Relaxed structures: CoPdNi2Si4

Biaxial strain was applied to CoPdNi2Si4 in the (001) plane. Positive strain is tensile. Indices refer to the conventional cell of the ordered crystal (Pm). The atoms and the rest of the lattice relaxed, so that the only stress is the imposed one.

CoPdNi2Si4 (Pm), relaxed in MS-B86bl (VASP):
{"group": "Pm", "cell": {"a": 5.285, "b": 3.273, "c": 5.764, "beta": 90.4}, "sites": [["Co", "1a", 0.5064, 0, 0.3135], ["Ni", "1b", 0.4879, 0.5, 0.6906], ["Ni", "1b", 0.9961, 0.5, 0.802], ["Pd", "1a", 0.0075, 0, 0.1862], ["Si", "1a", 0.1899, 0, 0.5837], ["Si", "1a", 0.6719, 0, 0.9159], ["Si", "1b", 0.3397, 0.5, 0.0756], ["Si", "1b", 0.8005, 0.5, 0.4326]]}

CoPdNi2Si4 (Pm), -3% biaxial strain in the (001) plane, relaxed in r2SCAN (VASP):
{"group": "Pm", "cell": {"a": 5.132, "b": 3.162, "c": 5.971, "beta": 90.49}, "sites": [["Co", "1a", 0.5046, 0, 0.3098], ["Ni", "1b", 0.4893, 0.5, 0.6954], ["Ni", "1b", 0.9964, 0.5, 0.8006], ["Pd", "1a", 0.0056, 0, 0.1897], ["Si", "1a", 0.1886, 0, 0.5764], ["Si", "1a", 0.6757, 0, 0.9195], ["Si", "1b", 0.34, 0.5, 0.0678], ["Si", "1b", 0.7998, 0.5, 0.4408]]}

CoPdNi2Si4 (Pm), -3% biaxial strain in the (001) plane, relaxed in PBEsol (Quantum ESPRESSO):
{"group": "Pm", "cell": {"a": 5.128, "b": 3.151, "c": 5.946, "beta": 90.49}, "sites": [["Co", "1a", 0.5049, 0, 0.3111], ["Ni", "1b", 0.4886, 0.5, 0.6944], ["Ni", "1b", 0.9962, 0.5, 0.8021], ["Pd", "1a", 0.0062, 0, 0.1885], ["Si", "1a", 0.1882, 0, 0.5767], ["Si", "1a", 0.6768, 0, 0.9182], ["Si", "1b", 0.3395, 0.5, 0.0692], ["Si", "1b", 0.7996, 0.5, 0.4397]]}

CoPdNi2Si4 (Pm), -3% biaxial strain in the (001) plane, relaxed in MS-B86bl (VASP):
{"group": "Pm", "cell": {"a": 5.126, "b": 3.175, "c": 5.936, "beta": 90.48}, "sites": [["Co", "1a", 0.5051, 0, 0.3109], ["Ni", "1b", 0.4879, 0.5, 0.6931], ["Ni", "1b", 0.9958, 0.5, 0.803], ["Pd", "1a", 0.0063, 0, 0.1891], ["Si", "1a", 0.1882, 0, 0.5785], ["Si", "1a", 0.6762, 0, 0.9169], ["Si", "1b", 0.3401, 0.5, 0.0698], ["Si", "1b", 0.8005, 0.5, 0.4387]]}

CoPdNi2Si4 (Pm), -1.5% biaxial strain in the (001) plane, relaxed in r2SCAN (VASP):
{"group": "Pm", "cell": {"a": 5.212, "b": 3.211, "c": 5.884, "beta": 90.43}, "sites": [["Co", "1a", 0.505, 0, 0.3107], ["Ni", "1b", 0.4896, 0.5, 0.6943], ["Ni", "1b", 0.9968, 0.5, 0.8003], ["Pd", "1a", 0.006, 0, 0.1882], ["Si", "1a", 0.1893, 0, 0.5789], ["Si", "1a", 0.6734, 0, 0.9192], ["Si", "1b", 0.3399, 0.5, 0.0705], ["Si", "1b", 0.8, 0.5, 0.4379]]}

CoPdNi2Si4 (Pm), -1.5% biaxial strain in the (001) plane, relaxed in PBEsol (Quantum ESPRESSO):
{"group": "Pm", "cell": {"a": 5.208, "b": 3.199, "c": 5.854, "beta": 90.43}, "sites": [["Co", "1a", 0.5056, 0, 0.312], ["Ni", "1b", 0.4886, 0.5, 0.6933], ["Ni", "1b", 0.9961, 0.5, 0.802], ["Pd", "1a", 0.007, 0, 0.1869], ["Si", "1a", 0.1889, 0, 0.5794], ["Si", "1a", 0.6746, 0, 0.9177], ["Si", "1b", 0.3394, 0.5, 0.072], ["Si", "1b", 0.7999, 0.5, 0.4367]]}

CoPdNi2Si4 (Pm), -1.5% biaxial strain in the (001) plane, relaxed in MS-B86bl (VASP):
{"group": "Pm", "cell": {"a": 5.205, "b": 3.224, "c": 5.848, "beta": 90.43}, "sites": [["Co", "1a", 0.506, 0, 0.3122], ["Ni", "1b", 0.4877, 0.5, 0.6916], ["Ni", "1b", 0.9955, 0.5, 0.8027], ["Pd", "1a", 0.0071, 0, 0.1876], ["Si", "1a", 0.1889, 0, 0.5812], ["Si", "1a", 0.674, 0, 0.9164], ["Si", "1b", 0.34, 0.5, 0.0726], ["Si", "1b", 0.8008, 0.5, 0.4357]]}

CoPdNi2Si4 (Pm), +1.5% biaxial strain in the (001) plane, relaxed in r2SCAN (VASP):
{"group": "Pm", "cell": {"a": 5.371, "b": 3.308, "c": 5.727, "beta": 90.38}, "sites": [["Co", "1a", 0.5051, 0, 0.3127], ["Ni", "1b", 0.4907, 0.5, 0.6929], ["Ni", "1b", 0.9993, 0.5, 0.7988], ["Pd", "1a", 0.0058, 0, 0.1855], ["Si", "1a", 0.1916, 0, 0.5834], ["Si", "1a", 0.6686, 0, 0.9187], ["Si", "1b", 0.3396, 0.5, 0.0759], ["Si", "1b", 0.7994, 0.5, 0.4322]]}

CoPdNi2Si4 (Pm), +1.5% biaxial strain in the (001) plane, relaxed in PBEsol (Quantum ESPRESSO):
{"group": "Pm", "cell": {"a": 5.366, "b": 3.297, "c": 5.688, "beta": 90.36}, "sites": [["Co", "1a", 0.5062, 0, 0.314], ["Ni", "1b", 0.4892, 0.5, 0.6915], ["Ni", "1b", 0.9972, 0.5, 0.8008], ["Pd", "1a", 0.0076, 0, 0.1841], ["Si", "1a", 0.191, 0, 0.5846], ["Si", "1a", 0.6705, 0, 0.9166], ["Si", "1b", 0.3389, 0.5, 0.0777], ["Si", "1b", 0.7994, 0.5, 0.4305]]}

CoPdNi2Si4 (Pm), +1.5% biaxial strain in the (001) plane, relaxed in MS-B86bl (VASP):
{"group": "Pm", "cell": {"a": 5.363, "b": 3.323, "c": 5.687, "beta": 90.37}, "sites": [["Co", "1a", 0.5066, 0, 0.3141], ["Ni", "1b", 0.4882, 0.5, 0.69], ["Ni", "1b", 0.9972, 0.5, 0.8019], ["Pd", "1a", 0.0075, 0, 0.1849], ["Si", "1a", 0.1911, 0, 0.5861], ["Si", "1a", 0.6701, 0, 0.9152], ["Si", "1b", 0.3393, 0.5, 0.0785], ["Si", "1b", 0.7999, 0.5, 0.4293]]}

CoPdNi2Si4 (Pm), +3% biaxial strain in the (001) plane, relaxed in r2SCAN (VASP):
{"group": "Pm", "cell": {"a": 5.45, "b": 3.357, "c": 5.653, "beta": 90.39}, "sites": [["Co", "1a", 0.5047, 0, 0.3138], ["Ni", "1b", 0.0017, 0.5, 0.7977], ["Ni", "1b", 0.4915, 0.5, 0.6922], ["Pd", "1a", 0.005, 0, 0.1842], ["Si", "1a", 0.1931, 0, 0.5857], ["Si", "1a", 0.666, 0, 0.9183], ["Si", "1b", 0.3394, 0.5, 0.0787], ["Si", "1b", 0.7985, 0.5, 0.4293]]}

CoPdNi2Si4 (Pm), +3% biaxial strain in the (001) plane, relaxed in PBEsol (Quantum ESPRESSO):
{"group": "Pm", "cell": {"a": 5.446, "b": 3.346, "c": 5.607, "beta": 90.35}, "sites": [["Co", "1a", 0.5061, 0, 0.3151], ["Ni", "1b", 0.4894, 0.5, 0.6907], ["Ni", "1b", 0.9988, 0.5, 0.7999], ["Pd", "1a", 0.0075, 0, 0.1829], ["Si", "1a", 0.1925, 0, 0.5874], ["Si", "1a", 0.6685, 0, 0.9158], ["Si", "1b", 0.3387, 0.5, 0.0808], ["Si", "1b", 0.7985, 0.5, 0.4273]]}

CoPdNi2Si4 (Pm), +3% biaxial strain in the (001) plane, relaxed in MS-B86bl (VASP):
{"group": "Pm", "cell": {"a": 5.443, "b": 3.372, "c": 5.609, "beta": 90.37}, "sites": [["Co", "1a", 0.5067, 0, 0.3146], ["Ni", "1b", 0.4891, 0.5, 0.6892], ["Ni", "1b", 0.9972, 0.5, 0.8017], ["Pd", "1a", 0.0076, 0, 0.1841], ["Si", "1a", 0.1929, 0, 0.5892], ["Si", "1a", 0.6684, 0, 0.9143], ["Si", "1b", 0.3389, 0.5, 0.0812], ["Si", "1b", 0.7992, 0.5, 0.4258]]}

CoPdNi2Si4 (Pm), +3% biaxial strain in the (001) plane, other dimensions held, relaxed in r2SCAN (VASP):
{"group": "Pm", "cell": {"a": 5.45, "b": 3.357, "c": 5.803, "beta": 90.4}, "sites": [["Co", "1a", 0.5034, 0, 0.3115], ["Ni", "1b", 0.0026, 0.5, 0.7962], ["Ni", "1b", 0.493, 0.5, 0.6948], ["Pd", "1a", 0.0037, 0, 0.1865], ["Si", "1a", 0.1937, 0, 0.5827], ["Si", "1a", 0.6683, 0, 0.9206], ["Si", "1b", 0.3379, 0.5, 0.0761], ["Si", "1b", 0.7974, 0.5, 0.4317]]}

CoPdNi2Si4 (Pm), +3% biaxial strain in the (001) plane, other dimensions held, relaxed in PBEsol (Quantum ESPRESSO):
{"group": "Pm", "cell": {"a": 5.446, "b": 3.346, "c": 5.768, "beta": 90.39}, "sites": [["Co", "1a", 0.5045, 0, 0.3129], ["Ni", "1b", 0.0001, 0.5, 0.7986], ["Ni", "1b", 0.4911, 0.5, 0.6934], ["Pd", "1a", 0.0058, 0, 0.1852], ["Si", "1a", 0.1932, 0, 0.5839], ["Si", "1a", 0.6709, 0, 0.9181], ["Si", "1b", 0.3371, 0.5, 0.0779], ["Si", "1b", 0.7972, 0.5, 0.43]]}

CoPdNi2Si4 (Pm), +3% biaxial strain in the (001) plane, other dimensions held, relaxed in MS-B86bl (VASP):
{"group": "Pm", "cell": {"a": 5.443, "b": 3.372, "c": 5.764, "beta": 90.41}, "sites": [["Co", "1a", 0.505, 0, 0.3132], ["Ni", "1b", 0.4911, 0.5, 0.6911], ["Ni", "1b", 0.9985, 0.5, 0.7995], ["Pd", "1a", 0.0058, 0, 0.1862], ["Si", "1a", 0.1935, 0, 0.5859], ["Si", "1a", 0.6701, 0, 0.9171], ["Si", "1b", 0.3375, 0.5, 0.0785], ["Si", "1b", 0.7984, 0.5, 0.4286]]}
